Relaxed structures: Mo4S5SeTe2

Biaxial strain was applied to Mo4S5SeTe2 in the (0001) plane. Positive strain is tensile. Indices refer to the conventional cell of the ordered crystal (P3m1). The atoms and the rest of the lattice relaxed, so that the only stress is the imposed one.

Mo4S5SeTe2 (P3m1), -1.5% biaxial strain in the (0001) plane, relaxed in rev-vdW-DF2 (VASP):
{"group": "P3m1", "cell": {"a": 3.224, "c": 25.836}, "sites": [["Mo", "1a", 0, 0, 0.1249], ["Mo", "1a", 0, 0, 0.6179], ["Mo", "1b", "1/3", "2/3", 0.359], ["Mo", "1b", "1/3", "2/3", 0.8889], ["S", "1a", 0, 0, 0.3003], ["S", "1a", 0, 0, 0.9484], ["S", "1b", "1/3", "2/3", 0.065], ["S", "1b", "1/3", "2/3", 0.185], ["S", "1b", "1/3", "2/3", 0.559], ["Se", "1a", 0, 0, 0.8224], ["Te", "1a", 0, 0, 0.4352], ["Te", "1b", "1/3", "2/3", 0.6941]]}

Mo4S5SeTe2 (P3m1), -3% biaxial strain in the (0001) plane, relaxed in rev-vdW-DF2 (VASP):
{"group": "P3m1", "cell": {"a": 3.175, "c": 26.018}, "sites": [["Mo", "1a", 0, 0, 0.1248], ["Mo", "1a", 0, 0, 0.6179], ["Mo", "1b", "1/3", "2/3", 0.359], ["Mo", "1b", "1/3", "2/3", 0.8889], ["S", "1a", 0, 0, 0.3], ["S", "1a", 0, 0, 0.9487], ["S", "1b", "1/3", "2/3", 0.0647], ["S", "1b", "1/3", "2/3", 0.1851], ["S", "1b", "1/3", "2/3", 0.5587], ["Se", "1a", 0, 0, 0.8223], ["Te", "1a", 0, 0, 0.4356], ["Te", "1b", "1/3", "2/3", 0.6944]]}

Mo4S5SeTe2 (P3m1), -4.5% biaxial strain in the (0001) plane, relaxed in rev-vdW-DF2 (VASP):
{"group": "P3m1", "cell": {"a": 3.126, "c": 26.234}, "sites": [["Mo", "1a", 0, 0, 0.1243], ["Mo", "1a", 0, 0, 0.618], ["Mo", "1b", "1/3", "2/3", 0.3595], ["Mo", "1b", "1/3", "2/3", 0.8887], ["S", "1a", 0, 0, 0.3002], ["S", "1a", 0, 0, 0.9487], ["S", "1b", "1/3", "2/3", 0.064], ["S", "1b", "1/3", "2/3", 0.1847], ["S", "1b", "1/3", "2/3", 0.5586], ["Se", "1a", 0, 0, 0.8219], ["Te", "1a", 0, 0, 0.4365], ["Te", "1b", "1/3", "2/3", 0.6948]]}

Mo4S5SeTe2 (P3m1), -4.5% biaxial strain in the (0001) plane, other dimensions held, relaxed in rev-vdW-DF2 (VASP):
{"group": "P3m1", "cell": {"a": 3.126, "c": 25.661}, "sites": [["Mo", "1a", 0, 0, 0.1244], ["Mo", "1a", 0, 0, 0.6179], ["Mo", "1b", "1/3", "2/3", 0.3589], ["Mo", "1b", "1/3", "2/3", 0.8891], ["S", "1a", 0, 0, 0.2985], ["S", "1a", 0, 0, 0.9503], ["S", "1b", "1/3", "2/3", 0.0629], ["S", "1b", "1/3", "2/3", 0.1861], ["S", "1b", "1/3", "2/3", 0.5573], ["Se", "1a", 0, 0, 0.8209], ["Te", "1a", 0, 0, 0.4374], ["Te", "1b", "1/3", "2/3", 0.6963]]}
